Relaxed structures: Mo2V2S3Se5

In Mo2V2S3Se5, one V atom in 6 (next to 6 Se) was replaced by Fe or Bi. All runs used one cell of 36 atoms, in which the atoms and the lattice relaxed.

Mo2V2S3Se5 (P3m1), spin-polarized, relaxed in r2SCAN+D3(BJ) (VASP):
{"group": "P3m1", "cell": {"a": 3.261, "c": 25.168}, "sites": [["Mo", "1b", "1/3", "2/3", 0.375], ["Mo", "1b", "1/3", "2/3", 0.879], ["S", "1a", 0, 0, 0.4349], ["S", "1b", "1/3", "2/3", 0.0688], ["S", "1b", "1/3", "2/3", 0.1845], ["Se", "1a", 0, 0, 0.3081], ["Se", "1a", 0, 0, 0.8126], ["Se", "1a", 0, 0, 0.9455], ["Se", "1b", "1/3", "2/3", 0.5581], ["Se", "1b", "1/3", "2/3", 0.6852], ["V", "1a", 0, 0, 0.1266], ["V", "1a", 0, 0, 0.6216]]}

Mo2V2S3Se5 (P3m1), spin-polarized, relaxed in rev-vdW-DF2 (VASP):
{"group": "P3m1", "cell": {"a": 3.255, "c": 25.006}, "sites": [["Mo", "1b", "1/3", "2/3", 0.3745], ["Mo", "1b", "1/3", "2/3", 0.8795], ["S", "1a", 0, 0, 0.4352], ["S", "1b", "1/3", "2/3", 0.0684], ["S", "1b", "1/3", "2/3", 0.185], ["Se", "1a", 0, 0, 0.3061], ["Se", "1a", 0, 0, 0.8119], ["Se", "1a", 0, 0, 0.9473], ["Se", "1b", "1/3", "2/3", 0.5574], ["Se", "1b", "1/3", "2/3", 0.6864], ["V", "1a", 0, 0, 0.1266], ["V", "1a", 0, 0, 0.6218]]}

Fe substituting for V (next to 6 Se) in Mo2V2S3Se5 (P3m1), 1 in 6, spin-polarized, relaxed in r2SCAN+D3(BJ) (VASP) (doubtful):
{"group": "P31m", "cell": {"a": 5.629, "c": 25.128}, "sites": [["Fe", "1a", 0, 0, 0.3783], ["Mo", "3c", 0, 0.6665, 0.1218], ["Mo", "3c", 0, 0.6666, 0.6242], ["S", "1a", 0, 0, 0.5642], ["S", "2b", "1/3", "2/3", 0.564], ["S", "3c", 0, 0.6667, 0.8153], ["S", "3c", 0, 0.6667, 0.9313], ["Se", "1a", 0, 0, 0.0551], ["Se", "1a", 0, 0, 0.1883], ["Se", "1a", 0, 0, 0.6914], ["Se", "2b", "1/3", "2/3", 0.0551], ["Se", "2b", "1/3", "2/3", 0.1885], ["Se", "2b", "1/3", "2/3", 0.6914], ["Se", "3c", 0, 0.6731, 0.3161], ["Se", "3c", 0, 0.6733, 0.4405], ["V", "1a", 0, 0, 0.8733], ["V", "2b", "1/3", "2/3", 0.3784], ["V", "2b", "1/3", "2/3", 0.8733]]}

Fe substituting for V (next to 6 Se) in Mo2V2S3Se5 (P3m1), 1 in 6, spin-polarized, relaxed in rev-vdW-DF2 (VASP):
{"group": "P31m", "cell": {"a": 5.61, "c": 25.006}, "sites": [["Fe", "1a", 0, 0, 0.3784], ["Mo", "3c", 0, 0.6665, 0.121], ["Mo", "3c", 0, 0.6666, 0.6249], ["S", "1a", 0, 0, 0.5641], ["S", "2b", "1/3", "2/3", 0.5638], ["S", "3c", 0, "2/3", 0.8148], ["S", "3c", 0, 0.6667, 0.9317], ["Se", "1a", 0, 0, 0.053], ["Se", "1a", 0, 0, 0.1887], ["Se", "1a", 0, 0, 0.6935], ["Se", "2b", "1/3", "2/3", 0.053], ["Se", "2b", "1/3", "2/3", 0.189], ["Se", "2b", "1/3", "2/3", 0.6935], ["Se", "3c", 0, 0.675, 0.4412], ["Se", "3c", 0, 0.675, 0.3155], ["V", "1a", 0, 0, 0.8733], ["V", "2b", "1/3", "2/3", 0.3784], ["V", "2b", "1/3", "2/3", 0.8733]]}

Bi substituting for V (next to 6 Se) in Mo2V2S3Se5 (P3m1), 1 in 6, spin-polarized, relaxed in r2SCAN+D3(BJ) (VASP):
{"group": "P31m", "cell": {"a": 5.737, "c": 25.186}, "sites": [["Bi", "1a", 0, 0, 0.3787], ["Mo", "3c", 0, 0.667, 0.6273], ["Mo", "3c", 0, 0.667, 0.1186], ["S", "1a", 0, 0, 0.5677], ["S", "2b", "1/3", "2/3", 0.5683], ["S", "3c", 0, 0.6667, 0.9306], ["S", "3c", 0, 0.6667, 0.816], ["Se", "1a", 0, 0, 0.053], ["Se", "1a", 0, 0, 0.1846], ["Se", "1a", 0, 0, 0.6936], ["Se", "2b", "1/3", "2/3", 0.053], ["Se", "2b", "1/3", "2/3", 0.1841], ["Se", "2b", "1/3", "2/3", 0.6936], ["Se", "3c", 0, 0.6123, 0.4463], ["Se", "3c", 0, 0.6135, 0.3104], ["V", "1a", 0, 0, 0.8733], ["V", "2b", "1/3", "2/3", 0.3784], ["V", "2b", "1/3", "2/3", 0.8733]]}

Bi substituting for V (next to 6 Se) in Mo2V2S3Se5 (P3m1), 1 in 6, spin-polarized, relaxed in rev-vdW-DF2 (VASP):
{"group": "P31m", "cell": {"a": 5.721, "c": 25.08}, "sites": [["Bi", "1a", 0, 0, 0.3787], ["Mo", "3c", 0, 0.667, 0.6289], ["Mo", "3c", 0, 0.6671, 0.1171], ["S", "1a", 0, 0, 0.5684], ["S", "2b", "1/3", "2/3", 0.569], ["S", "3c", 0, 0.6667, 0.9309], ["S", "3c", 0, 0.6667, 0.8157], ["Se", "1a", 0, 0, 0.0503], ["Se", "1a", 0, 0, 0.1844], ["Se", "1a", 0, 0, 0.6963], ["Se", "2b", "1/3", "2/3", 0.0503], ["Se", "2b", "1/3", "2/3", 0.1837], ["Se", "2b", "1/3", "2/3", 0.6963], ["Se", "3c", 0, 0.6072, 0.4475], ["Se", "3c", 0, 0.6094, 0.309], ["V", "1a", 0, 0, 0.8734], ["V", "2b", "1/3", "2/3", 0.3781], ["V", "2b", "1/3", "2/3", 0.8734]]}
